Relaxed structures: Zr2TiS3Se3

A uniaxial stress strained Zr2TiS3Se3 along [11-20]. Positive strain is tensile. Indices refer to the conventional cell of the ordered crystal (R3). On the hexagonal axes of the simpler crystal in which Ti and Zr aren't told apart, [11-20] is of the type <10-10>. The atoms and the rest of the lattice relaxed, so that the only stress is the imposed one.

Zr2TiS3Se3 (R3), relaxed in HSE06+D3 (VASP):
{"group": "R3", "cell": {"a": 6.297, "c": 18.335}, "sites": [["S", "9b", 0.0162, 0.3494, 0.2546], ["Se", "9b", 0.0001, 0.6775, 0.7497], ["Ti", "3a", 0, 0, 0.665], ["Zr", "3a", 0, 0, 0.3277], ["Zr", "3a", 0, 0, 0.9943]]}

Zr2TiS3Se3 (R3), relaxed in rev-vdW-DF2 (Quantum ESPRESSO):
{"group": "R3", "cell": {"a": 6.296, "c": 17.857}, "sites": [["S", "9b", 0.0154, 0.3487, 0.2513], ["Se", "9b", 0.0001, 0.6765, 0.7534], ["Ti", "3a", 0, 0, 0.6644], ["Zr", "3a", 0, 0, 0.3274], ["Zr", "3a", 0, 0, 0.9941]]}

Zr2TiS3Se3 (R3), relaxed in r2SCAN+D3(BJ) (VASP):
{"group": "R3", "cell": {"a": 6.32, "c": 17.871}, "sites": [["S", "9b", 0.0156, 0.3487, 0.2524], ["Se", "9b", 0.0003, 0.6768, 0.7521], ["Ti", "3a", 0, 0, 0.665], ["Zr", "3a", 0, 0, 0.3275], ["Zr", "3a", 0, 0, 0.994]]}

Zr2TiS3Se3 (R3), -1% uniaxial strain along [11-20], relaxed in HSE06+D3 (VASP):
9
Lattice="3.1047 -6.1104 -1.8213 -0.0124 -6.1174 3.6439 -3.1298 -6.1237 -1.8214" pbc="T T T"
Se -1.129 -10.709 -1.822
S 0.972 -7.564 -1.734
Se 2.089 -10.702 -0.058
Zr -0.023 -12.336 -0.001
S -1.993 -7.572 0.001
Ti -0.012 -6.147 0.001
Zr 0.002 -0.104 0.002
S 0.974 -7.564 1.733
Se -1.03 -10.708 1.882

Zr2TiS3Se3 (R3), -1% uniaxial strain along [11-20], relaxed in rev-vdW-DF2 (Quantum ESPRESSO):
9
Lattice="3.1053 -5.9572 -1.8213 -0.0111 -5.9634 3.6439 -3.1277 -5.9689 -1.8213" pbc="T T T"
Se -1.121 -10.374 -1.821
S 0.975 -7.431 -1.738
Se 2.088 -10.368 -0.053
Zr -0.019 -12.031 -0.001
S -1.998 -7.439 0.001
Ti -0.009 -6.004 0.001
Zr 0.003 -0.105 0.002
S 0.976 -7.432 1.738
Se -1.029 -10.374 1.877

Zr2TiS3Se3 (R3), -1% uniaxial strain along [11-20], relaxed in r2SCAN+D3(BJ) (VASP):
9
Lattice="3.1174 -5.9635 -1.8287 -0.0108 -5.9688 3.6563 -3.139 -5.9747 -1.8286" pbc="T T T"
Se -1.125 -10.408 -1.831
S 0.978 -7.419 -1.744
Se 2.098 -10.402 -0.055
Zr -0.019 -12.041 -0.003
S -2.003 -7.426 0.001
Ti -0.01 -5.998 0
Zr 0.002 -0.107 0.002
S 0.981 -7.419 1.742
Se -1.033 -10.407 1.883

Zr2TiS3Se3 (R3), -0.5% uniaxial strain along [11-20], relaxed in HSE06+D3 (VASP):
9
Lattice="3.1295 -6.1163 -1.8203 -0.0036 -6.1178 3.6392 -3.1365 -6.1202 -1.8202" pbc="T T T"
Se -1.118 -10.712 -1.821
S 0.987 -7.563 -1.732
Se 2.116 -10.71 -0.059
Zr -0.005 -12.339 -0.002
S -1.993 -7.566 0.001
Ti -0.002 -6.148 -0.001
Zr 0.002 -0.104 0
S 0.988 -7.563 1.731
Se -1.018 -10.712 1.878

Zr2TiS3Se3 (R3), -0.5% uniaxial strain along [11-20], relaxed in rev-vdW-DF2 (Quantum ESPRESSO):
9
Lattice="3.1268 -5.9551 -1.8193 -0.0054 -5.9582 3.6394 -3.1377 -5.9608 -1.8193" pbc="T T T"
Se -1.116 -10.366 -1.819
S 0.988 -7.424 -1.736
Se 2.109 -10.363 -0.053
Zr -0.009 -12.021 0
S -2 -7.428 0.001
Ti -0.004 -5.999 0
Zr 0.001 -0.105 0.001
S 0.989 -7.424 1.736
Se -1.024 -10.366 1.874

Zr2TiS3Se3 (R3), -0.5% uniaxial strain along [11-20], relaxed in r2SCAN+D3(BJ) (VASP):
9
Lattice="3.1386 -5.9621 -1.8272 -0.0056 -5.9642 3.6518 -3.1495 -5.9679 -1.8271" pbc="T T T"
Se -1.121 -10.402 -1.83
S 0.991 -7.413 -1.743
Se 2.118 -10.398 -0.055
Zr -0.009 -12.033 -0.003
S -2.006 -7.416 0.001
Ti -0.004 -5.994 -0.001
Zr 0.002 -0.108 0.001
S 0.993 -7.412 1.74
Se -1.029 -10.401 1.88

Zr2TiS3Se3 (R3), +0.5% uniaxial strain along [11-20], relaxed in HSE06+D3 (VASP):
9
Lattice="3.1688 -6.1088 -1.8163 0.0042 -6.1063 3.632 -3.1602 -6.1041 -1.8162" pbc="T T T"
Se -1.115 -10.693 -1.817
S 1.009 -7.547 -1.729
Se 2.152 -10.696 -0.058
Zr 0.007 -12.316 0
S -2.001 -7.544 0.001
Ti 0.003 -6.136 -0.001
Zr -0.001 -0.105 -0.001
S 1.011 -7.547 1.728
Se -1.013 -10.693 1.875

Zr2TiS3Se3 (R3), +0.5% uniaxial strain along [11-20], relaxed in rev-vdW-DF2 (Quantum ESPRESSO):
9
Lattice="3.1687 -5.9505 -1.8156 0.005 -5.9478 3.6311 -3.1587 -5.9452 -1.8156" pbc="T T T"
Se -1.108 -10.349 -1.816
S 1.013 -7.41 -1.732
Se 2.15 -10.352 -0.053
Zr 0.009 -12.002 0.001
S -2.005 -7.406 0
Ti 0.004 -5.988 0
Zr -0.001 -0.106 -0.001
S 1.013 -7.41 1.732
Se -1.015 -10.35 1.869

Zr2TiS3Se3 (R3), +0.5% uniaxial strain along [11-20], relaxed in r2SCAN+D3(BJ) (VASP):
9
Lattice="3.1812 -5.9542 -1.8224 0.0055 -5.9513 3.6448 -3.1701 -5.9483 -1.8223" pbc="T T T"
Se -1.112 -10.378 -1.824
S 1.015 -7.395 -1.739
Se 2.16 -10.381 -0.053
Zr 0.011 -12.007 0.001
S -2.012 -7.392 0.002
Ti 0.006 -5.98 0
Zr 0 -0.108 -0.001
S 1.018 -7.395 1.737
Se -1.019 -10.379 1.878

Zr2TiS3Se3 (R3), +1% uniaxial strain along [11-20], relaxed in HSE06+D3 (VASP):
9
Lattice="3.1884 -6.1067 -1.8147 0.008 -6.1019 3.6283 -3.1721 -6.0977 -1.8145" pbc="T T T"
Se -1.115 -10.687 -1.815
S 1.02 -7.54 -1.727
Se 2.17 -10.692 -0.059
Zr 0.014 -12.308 0.001
S -2.006 -7.535 0.001
Ti 0.007 -6.132 -0.001
Zr -0.002 -0.105 -0.002
S 1.022 -7.54 1.726
Se -1.012 -10.687 1.873

Zr2TiS3Se3 (R3), +1% uniaxial strain along [11-20], relaxed in rev-vdW-DF2 (Quantum ESPRESSO):
9
Lattice="3.1885 -5.9485 -1.8136 0.009 -5.9438 3.6274 -3.1705 -5.9389 -1.8136" pbc="T T T"
Se -1.106 -10.343 -1.814
S 1.024 -7.403 -1.73
Se 2.167 -10.349 -0.053
Zr 0.015 -11.994 0.002
S -2.009 -7.397 0.001
Ti 0.007 -5.984 0
Zr -0.003 -0.107 -0.002
S 1.025 -7.403 1.73
Se -1.013 -10.344 1.867

Zr2TiS3Se3 (R3), +1% uniaxial strain along [11-20], relaxed in r2SCAN+D3(BJ) (VASP):
9
Lattice="3.2006 -5.9516 -1.8205 0.0091 -5.9468 3.6411 -3.1823 -5.9419 -1.8204" pbc="T T T"
Se -1.112 -10.371 -1.822
S 1.026 -7.388 -1.737
Se 2.177 -10.377 -0.053
Zr 0.016 -11.998 0.002
S -2.017 -7.382 0.002
Ti 0.009 -5.976 0
Zr -0.002 -0.109 -0.002
S 1.029 -7.388 1.736
Se -1.018 -10.372 1.876

Zr2TiS3Se3 (R3), +1% uniaxial strain along [11-20], other dimensions held, relaxed in HSE06+D3 (VASP):
9
Lattice="3.1802 -6.112 -1.8179 0 -6.112 3.6359 -3.1802 -6.112 -1.8179" pbc="T T T"
Se -1.133 -10.709 -1.82
S 1.013 -7.548 -1.731
Se 2.152 -10.709 -0.06
Zr -0.001 -12.328 0.003
S -2.013 -7.546 0.001
Ti 0 -6.142 0.002
Zr -0.001 -0.105 0
S 1.014 -7.548 1.729
Se -1.03 -10.709 1.876

Zr2TiS3Se3 (R3), +1% uniaxial strain along [11-20], other dimensions held, relaxed in rev-vdW-DF2 (Quantum ESPRESSO):
9
Lattice="3.1795 -5.9547 -1.8175 0 -5.9547 3.635 -3.1795 -5.9547 -1.8175" pbc="T T T"
Se -1.125 -10.368 -1.818
S 1.016 -7.411 -1.734
Se 2.148 -10.368 -0.053
Zr -0.002 -12.017 0.002
S -2.017 -7.41 0
Ti -0.002 -5.995 0
Zr -0.002 -0.107 -0.001
S 1.017 -7.411 1.734
Se -1.032 -10.368 1.871

Zr2TiS3Se3 (R3), +1% uniaxial strain along [11-20], other dimensions held, relaxed in r2SCAN+D3(BJ) (VASP):
9
Lattice="3.1914 -5.9571 -1.8243 0 -5.9571 3.6487 -3.1914 -5.9571 -1.8243" pbc="T T T"
Se -1.131 -10.395 -1.826
S 1.018 -7.396 -1.741
Se 2.157 -10.395 -0.053
Zr -0.001 -12.019 0.001
S -2.025 -7.394 0.002
Ti 0 -5.986 0
Zr -0.001 -0.109 -0.002
S 1.021 -7.396 1.739
Se -1.037 -10.395 1.88
